Computed properties of Rh3Pd5 (I-4m2)

Rh3Pd5 was built from Rh3Pt5 (I-4m2) by replacing Pt by Pd.

r2SCAN: meta-GGA DFT (VASP), gave the structure
PBEsol: plane-wave DFT (Quantum ESPRESSO), relaxed for itself
PET-OMAD-S: machine-learned potential, relaxed for itself
BEEF-vdW: plane-wave DFT (VASP), relaxed for itself

Computing times, on virtual CPUs of a shared AMD EPYC server
Method | k-points | One run
r2SCAN (VASP) | 10×10×10 | not given
PBEsol (Quantum ESPRESSO) | 10×10×10 | 2.9 min on 8 CPUs
BEEF-vdW (VASP) | 10×10×10 | not given
PET-OMAD-S | n/a | under 1 s on 1 CPU
One run is the wall time to compute the 8-atom cell from scratch, at fixed geometry with those k-points, plus any analysis of its bands, orbitals and charges, which differs between methods.

BEEF-vdW is a GGA with nonlocal correlation for dispersion forces, fitted with surface chemistry in mind. The density of states is a broadened average over interpolated bands, and can be 20% or more from the value at the Fermi level itself.

The crystal is tetragonal, I-4m2 (No. 119), with a = 3.868 Å, c = 15.513 Å. Its sites are Rh 2a (0, 0, 0), 4f (0, 1/2, 0.1225); Pd 2b (0, 0, 1/2), 4e (0, 0, 0.2499), 4f (1/2, 0, 0.1233).

At 0 K, PET-OMAD-S finds no imaginary vibration in a supercell of 32 atoms. In r2SCAN it is unstable against its elements.

Method | Formation energy (eV/atom) | Volume per atom (Å³) | Bulk modulus (GPa) | Density of states at E_F (states/eV per atom)
r2SCAN | 0.097 | 14.51 | n/a | 1.88
PBEsol | 0.093 | 14.19 | n/a | 1.93
PET-OMAD-S | 0.093 | 14.13 | 225 | n/a
BEEF-vdW | 0.093 | 15.17 | n/a | 2.12

It has no band gap in r2SCAN, and the states at the Fermi level are mainly Pd d and Rh d.